Relaxed structures: Ag2CuIn

Films of Ag2CuIn with (11-20) faces were cut to different thicknesses. Each has the bulk's composition, and bare surfaces. The in-plane lattice was held at the bulk's, and all atoms relaxed.

Ag2CuIn (P3m1), relaxed in PBEsol (VASP):
{"group": "P3m1", "cell": {"a": 2.948, "c": 8.981}, "sites": [["Ag", "1b", "1/3", "2/3", 0.9854], ["Ag", "1c", "2/3", "1/3", 0.2421], ["Cu", "1a", 0, 0, 0.7571], ["In", "1b", "1/3", "2/3", 0.5154]]}

The (11-20) surface of Ag2CuIn (P3m1), 4.5 Å film, relaxed in PBEsol (VASP):
12
Lattice="8.9808 0 0 0 5.1067 0 0 0 15.9753" pbc="T T F"
In 4.363 2.548 6.1
Ag 6.725 1.032 6.622
Ag 0.096 2.558 6.634
Cu 2.263 3.983 6.814
Ag 0.134 0.027 7.988
In 4.381 0.033 7.988
Cu 2.279 1.69 7.988
Ag 6.726 3.54 7.988
Cu 2.263 3.983 9.162
Ag 0.096 2.558 9.341
Ag 6.725 1.032 9.354
In 4.363 2.548 9.875

The (11-20) surface of Ag2CuIn (P3m1), 6.0 Å film, relaxed in PBEsol (VASP):
16
Lattice="8.9808 0 0 0 5.1067 0 0 0 17.463" pbc="T T F"
In 4.337 2.555 6.14
Ag 6.748 1.044 6.697
Ag 0.101 2.567 6.726
Cu 2.251 3.952 7.117
In 4.412 0.038 7.875
Cu 2.259 1.571 7.891
Ag 6.737 3.556 7.909
Ag 0.098 0.038 7.964
Ag 0.098 2.591 9.499
Ag 6.737 1.003 9.554
In 4.412 2.591 9.588
Cu 2.259 4.125 9.572
Cu 2.251 1.398 10.346
Ag 0.101 0.013 10.737
Ag 6.748 3.597 10.766
In 4.337 0.002 11.322

The (11-20) surface of Ag2CuIn (P3m1), 7.4 Å film, relaxed in PBEsol (VASP):
20
Lattice="8.9808 0 0 0 5.1067 0 0 0 18.9506" pbc="T T F"
In 4.383 2.527 6.195
Ag 6.78 1.045 6.663
Ag 0.051 2.603 6.741
Cu 2.248 1.342 7.425
Cu 2.249 3.788 7.406
In 4.502 5.07 7.729
Ag 0.041 0.055 8.011
Ag 6.76 3.486 8.058
Ag 6.699 0.992 9.475
In 3.75 2.518 9.475
Ag 0.608 2.626 9.475
Cu 2.274 5.098 9.475
Ag 0.041 0.055 10.939
Ag 6.76 3.486 10.892
In 4.502 5.07 11.222
Cu 2.248 1.342 11.525
Cu 2.249 3.788 11.545
Ag 0.051 2.603 12.21
Ag 6.78 1.045 12.288
In 4.383 2.527 12.755

The (11-20) surface of Ag2CuIn (P3m1), 8.9 Å film, relaxed in PBEsol (VASP):
24
Lattice="8.9808 0 0 0 5.1067 0 0 0 20.4383" pbc="T T F"
In 4.325 2.569 6.079
Ag 6.795 1.073 6.688
Ag 0.152 2.5 6.762
Cu 2.278 3.748 7.402
In 4.428 0.058 7.658
Ag 6.753 3.548 7.976
Ag 0.073 5.104 8.06
Cu 2.22 1.403 8.198
In 4.358 2.65 9.381
Ag 6.733 0.967 9.534
Ag 0.088 2.652 9.502
Cu 2.212 4.368 9.726
Cu 2.212 1.815 10.712
Ag 0.088 0.098 10.937
Ag 6.733 3.52 10.905
In 4.358 0.096 11.058
Cu 2.22 3.957 12.241
Ag 0.073 2.551 12.378
Ag 6.753 0.995 12.462
In 4.428 2.612 12.78
Cu 2.278 1.195 13.036
Ag 6.795 3.626 13.75
Ag 0.152 5.053 13.676
In 4.325 0.016 14.359
